Relaxed structures: HfCrFeAl

One point defect at a time was put into HfCrFeAl: Hf vacancy; Al-on-Hf antisite; B interstitial. The perfect cell has 32 atoms. Its lattice was held, and the atoms relaxed.

A neutral Hf vacancy in HfCrFeAl (F-43m), 32-atom cell, spin-polarized, relaxed in r2SCAN (doubtful):
{"group": "Imm2", "cell": {"a": 8.731, "b": 8.731, "c": 12.347}, "sites": [["Al", "2a", 0, 0, 0.2606], ["Al", "2a", 0, 0, 0.749], ["Al", "2b", 0, 0.5, 0.2477], ["Al", "2b", 0, 0.5, 0.763], ["Al", "8e", 0.2393, 0.2378, 0.5025], ["Cr", "4c", 0.1511, 0, 0.065], ["Cr", "4c", 0.2489, 0.5, 0.1337], ["Cr", "4d", 0, 0.2137, 0.8967], ["Cr", "4d", 0, 0.2619, 0.3752], ["Fe", "4c", 0.2449, 0.5, 0.3799], ["Fe", "4c", 0.2491, 0, 0.3821], ["Fe", "4d", 0, 0.2392, 0.1217], ["Fe", "4d", 0, 0.2398, 0.6283], ["Hf", "2a", 0, 0, 0.5024], ["Hf", "2b", 0, 0.5, 0.0018], ["Hf", "2b", 0, 0.5, 0.5298], ["Hf", "8e", 0.2451, 0.2713, 0.7448]]}

A neutral Hf vacancy in HfCrFeAl (F-43m), 32-atom cell, spin-polarized, relaxed in PBEsol:
{"group": "Imm2", "cell": {"a": 8.6, "b": 8.6, "c": 12.163}, "sites": [["Al", "2a", 0, 0, 0.26], ["Al", "2a", 0, 0, 0.7476], ["Al", "2b", 0, 0.5, 0.2539], ["Al", "2b", 0, 0.5, 0.7602], ["Al", "8e", 0.2407, 0.2433, 0.5027], ["Cr", "4c", 0.121, 0, 0.0572], ["Cr", "4c", 0.247, 0.5, 0.1319], ["Cr", "4d", 0, 0.1978, 0.9019], ["Cr", "4d", 0, 0.2568, 0.377], ["Fe", "4c", 0.2473, 0, 0.383], ["Fe", "4c", 0.2473, 0, 0.8808], ["Fe", "4d", 0, 0.2389, 0.1211], ["Fe", "4d", 0, 0.2408, 0.6285], ["Hf", "2a", 0, 0, 0.5036], ["Hf", "2b", 0, 0.5, 0.52], ["Hf", "2b", 0, 0.5, 0.9982], ["Hf", "8e", 0.2453, 0.2664, 0.7481]]}

A neutral Al-on-Hf antisite in HfCrFeAl (F-43m), 32-atom cell, spin-polarized, relaxed in r2SCAN (doubtful):
{"group": "F-43m", "cell": {"a": 12.347}, "sites": [["Al", "4a", 0, 0, 0], ["Al", "4c", 0.25, 0.25, 0.25], ["Al", "4d", 0.25, 0.25, 0.75], ["Al", "24f", 0, 0, 0.2504], ["Cr", "16e", 0.1203, 0.1203, 0.1203], ["Cr", "16e", 0.1252, 0.1252, 0.6252], ["Fe", "16e", 0.1235, 0.1235, 0.8765], ["Fe", "16e", 0.1244, 0.1244, 0.3756], ["Hf", "4b", 0, 0, 0.5], ["Hf", "24g", 0.0015, 0.25, 0.25]]}

A neutral Al-on-Hf antisite in HfCrFeAl (F-43m), 32-atom cell, spin-polarized, relaxed in PBEsol:
{"group": "F-43m", "cell": {"a": 12.163}, "sites": [["Al", "4a", 0, 0, 0], ["Al", "4c", 0.25, 0.25, 0.25], ["Al", "4d", 0.25, 0.25, 0.75], ["Al", "24f", 0, 0, 0.2506], ["Cr", "16e", 0.1199, 0.1199, 0.1199], ["Cr", "16e", 0.1254, 0.1254, 0.6254], ["Fe", "16e", 0.1235, 0.1235, 0.8765], ["Fe", "16e", 0.1246, 0.1246, 0.3754], ["Hf", "4b", 0, 0, 0.5], ["Hf", "24g", 0.002, 0.25, 0.25]]}

A neutral B interstitial in HfCrFeAl (F-43m), 32-atom cell, spin-polarized, relaxed in r2SCAN (doubtful):
{"group": "R3m", "cell": {"a": 8.731, "c": 21.386}, "sites": [["Al", "3a", 0, 0, 0.2729], ["Al", "3a", 0, 0, 0.7468], ["Al", "9b", 0.0002, 0.5001, 0.7471], ["Al", "9b", 0.0024, 0.5012, 0.2471], ["B", "3a", 0, 0, 0.1818], ["Cr", "3a", 0, 0, 0.3838], ["Cr", "3a", 0, 0, 0.8687], ["Cr", "9b", 0.017, 0.5085, 0.8762], ["Cr", "9b", 0.1685, 0.337, 0.7047], ["Fe", "3a", 0, 0, 0.0996], ["Fe", "3a", 0, 0, 0.6246], ["Fe", "9b", 0.0002, 0.5001, 0.1241], ["Fe", "9b", 0.1678, 0.3356, 0.9559], ["Hf", "3a", 0, 0, 0.5035], ["Hf", "3a", 0, 0, 0.9875], ["Hf", "9b", 0.1668, 0.3337, 0.8293], ["Hf", "9b", 0.1685, 0.337, 0.3341]]}

A neutral B interstitial in HfCrFeAl (F-43m), 32-atom cell, spin-polarized, relaxed in PBEsol:
{"group": "R3m", "cell": {"a": 8.6, "c": 21.067}, "sites": [["Al", "3a", 0, 0, 0.2747], ["Al", "3a", 0, 0, 0.7467], ["Al", "9b", 0.0028, 0.5014, 0.2469], ["Al", "9b", 0.1685, 0.337, 0.0809], ["B", "3a", 0, 0, 0.183], ["Cr", "3a", 0, 0, 0.3851], ["Cr", "3a", 0, 0, 0.8689], ["Cr", "9b", 0.0252, 0.5126, 0.8744], ["Cr", "9b", 0.171, 0.342, 0.7049], ["Fe", "3a", 0, 0, 0.0991], ["Fe", "3a", 0, 0, 0.6247], ["Fe", "9b", 0.1668, 0.3336, 0.9563], ["Fe", "9b", 0.1672, 0.3344, 0.4576], ["Hf", "3a", 0, 0, 0.5041], ["Hf", "3a", 0, 0, 0.9874], ["Hf", "9b", 0, 0.5, 0.4961], ["Hf", "9b", 0.169, 0.338, 0.3334]]}
